Relaxed structures: Zn4O3S

A uniaxial stress strained Zn4O3S along [110]. Positive strain is tensile. The atoms and the rest of the lattice relaxed, so that the only stress is the imposed one.

Zn4O3S (I-42m), relaxed in HSE06 (VASP):
{"group": "I-42m", "cell": {"a": 4.815, "c": 9.435}, "sites": [["O", "2a", 0, 0, 0], ["O", "4d", 0, 0.5, 0.25], ["S", "2b", 0, 0, 0.5], ["Zn", "8i", 0.2236, 0.2236, 0.8636]]}

Zn4O3S (I-42m), -1.6% uniaxial strain along [110], relaxed in HSE06 (VASP):
{"group": "Fmm2", "cell": {"a": 6.701, "b": 6.802, "c": 9.558}, "sites": [["O", "4a", 0, 0, 0.0004], ["O", "8b", 0.25, 0.25, 0.2507], ["S", "4a", 0, 0, 0.5014], ["Zn", "8c", 0, 0.2231, 0.1353], ["Zn", "8d", 0.224, 0, 0.8631]]}

Zn4O3S (I-42m), -1.6% uniaxial strain along [110], relaxed in PBEsol (VASP):
{"group": "Fmm2", "cell": {"a": 6.651, "b": 6.751, "c": 9.502}, "sites": [["O", "4a", 0, 0, 0.0004], ["O", "8b", 0.25, 0.25, 0.2508], ["S", "4a", 0, 0, 0.5014], ["Zn", "8c", 0, 0.2233, 0.1352], ["Zn", "8d", 0.2243, 0, 0.8631]]}

Zn4O3S (I-42m), -1.6% uniaxial strain along [110], relaxed in r2SCAN (VASP):
{"group": "Fmm2", "cell": {"a": 6.669, "b": 6.765, "c": 9.515}, "sites": [["O", "4a", 0, 0, 0.0004], ["O", "8b", 0.25, 0.25, 0.2508], ["S", "4a", 0, 0, 0.5014], ["Zn", "8c", 0, 0.223, 0.1354], ["Zn", "8d", 0.2239, 0, 0.863]]}

Zn4O3S (I-42m), -0.8% uniaxial strain along [110], relaxed in HSE06 (VASP):
{"group": "Fmm2", "cell": {"a": 6.755, "b": 6.809, "c": 9.503}, "sites": [["O", "4a", 0, 0, 0.0002], ["O", "8b", 0.25, 0.25, 0.2504], ["S", "4a", 0, 0, 0.5007], ["Zn", "8c", 0, 0.2234, 0.1358], ["Zn", "8d", 0.2239, 0, 0.8634]]}

Zn4O3S (I-42m), -0.8% uniaxial strain along [110], relaxed in PBEsol (VASP):
{"group": "Fmm2", "cell": {"a": 6.705, "b": 6.754, "c": 9.444}, "sites": [["O", "4a", 0, 0, 0.0002], ["O", "8b", 0.25, 0.25, 0.2504], ["S", "4a", 0, 0, 0.5007], ["Zn", "8c", 0, 0.2237, 0.1358], ["Zn", "8d", 0.2241, 0, 0.8634]]}

Zn4O3S (I-42m), -0.8% uniaxial strain along [110], relaxed in r2SCAN (VASP):
{"group": "Fmm2", "cell": {"a": 6.723, "b": 6.771, "c": 9.45}, "sites": [["O", "4a", 0, 0, 0.0002], ["O", "8b", 0.25, 0.25, 0.2504], ["S", "4a", 0, 0, 0.5007], ["Zn", "8c", 0, 0.2233, 0.136], ["Zn", "8d", 0.2237, 0, 0.8632]]}

Zn4O3S (I-42m), +0.8% uniaxial strain along [110], relaxed in HSE06 (VASP):
{"group": "Fmm2", "cell": {"a": 6.82, "b": 6.864, "c": 9.388}, "sites": [["O", "4a", 0, 0, 0.0002], ["O", "8b", 0.25, 0.25, 0.2503], ["S", "4a", 0, 0, 0.5006], ["Zn", "8c", 0, 0.2235, 0.1361], ["Zn", "8d", 0.2239, 0, 0.8633]]}

Zn4O3S (I-42m), +0.8% uniaxial strain along [110], relaxed in PBEsol (VASP):
{"group": "Fmm2", "cell": {"a": 6.764, "b": 6.813, "c": 9.317}, "sites": [["O", "4a", 0, 0, 0.0002], ["O", "8b", 0.25, 0.25, 0.2504], ["S", "4a", 0, 0, 0.5007], ["Zn", "8c", 0, 0.2238, 0.1361], ["Zn", "8d", 0.2242, 0, 0.8631]]}

Zn4O3S (I-42m), +0.8% uniaxial strain along [110], relaxed in r2SCAN (VASP):
{"group": "Fmm2", "cell": {"a": 6.783, "b": 6.831, "c": 9.323}, "sites": [["O", "4a", 0, 0, 0.0002], ["O", "8b", 0.25, 0.25, 0.2504], ["S", "4a", 0, 0, 0.5006], ["Zn", "8c", 0, 0.2235, 0.1363], ["Zn", "8d", 0.2238, 0, 0.8629]]}

Zn4O3S (I-42m), +1.6% uniaxial strain along [110], relaxed in HSE06 (VASP):
{"group": "Fmm2", "cell": {"a": 6.824, "b": 6.919, "c": 9.312}, "sites": [["O", "4a", 0, 0, 0.0004], ["O", "8b", 0.25, 0.25, 0.2506], ["S", "4a", 0, 0, 0.5013], ["Zn", "8c", 0, 0.2234, 0.136], ["Zn", "8d", 0.2241, 0, 0.8626]]}

Zn4O3S (I-42m), +1.6% uniaxial strain along [110], relaxed in PBEsol (VASP):
{"group": "Fmm2", "cell": {"a": 6.771, "b": 6.867, "c": 9.251}, "sites": [["O", "4a", 0, 0, 0.0004], ["O", "8b", 0.25, 0.25, 0.2507], ["S", "4a", 0, 0, 0.5014], ["Zn", "8c", 0, 0.2237, 0.1358], ["Zn", "8d", 0.2245, 0, 0.8625]]}

Zn4O3S (I-42m), +1.6% uniaxial strain along [110], relaxed in r2SCAN (VASP):
{"group": "Fmm2", "cell": {"a": 6.789, "b": 6.886, "c": 9.259}, "sites": [["O", "4a", 0, 0, 0.0004], ["O", "8b", 0.25, 0.25, 0.2507], ["S", "4a", 0, 0, 0.5013], ["Zn", "8c", 0, 0.2234, 0.1361], ["Zn", "8d", 0.224, 0, 0.8624]]}

Zn4O3S (I-42m), +1.6% uniaxial strain along [110], other dimensions held, relaxed in HSE06 (VASP):
{"group": "Fmm2", "cell": {"a": 6.81, "b": 6.919, "c": 9.435}, "sites": [["O", "4a", 0, 0, 0.0004], ["O", "8b", 0.25, 0.25, 0.2507], ["S", "4a", 0, 0, 0.5014], ["Zn", "8c", 0, 0.2234, 0.1356], ["Zn", "8d", 0.2242, 0, 0.8628]]}

Zn4O3S (I-42m), +1.6% uniaxial strain along [110], other dimensions held, relaxed in PBEsol (VASP):
{"group": "Fmm2", "cell": {"a": 6.759, "b": 6.867, "c": 9.382}, "sites": [["O", "4a", 0, 0, 0.0005], ["O", "8b", 0.25, 0.25, 0.2508], ["S", "4a", 0, 0, 0.5014], ["Zn", "8c", 0, 0.2237, 0.1354], ["Zn", "8d", 0.2246, 0, 0.8628]]}

Zn4O3S (I-42m), +1.6% uniaxial strain along [110], other dimensions held, relaxed in r2SCAN (VASP):
{"group": "Fmm2", "cell": {"a": 6.777, "b": 6.886, "c": 9.386}, "sites": [["O", "4a", 0, 0, 0.0005], ["O", "8b", 0.25, 0.25, 0.2507], ["S", "4a", 0, 0, 0.5014], ["Zn", "8c", 0, 0.2233, 0.1358], ["Zn", "8d", 0.224, 0, 0.8625]]}
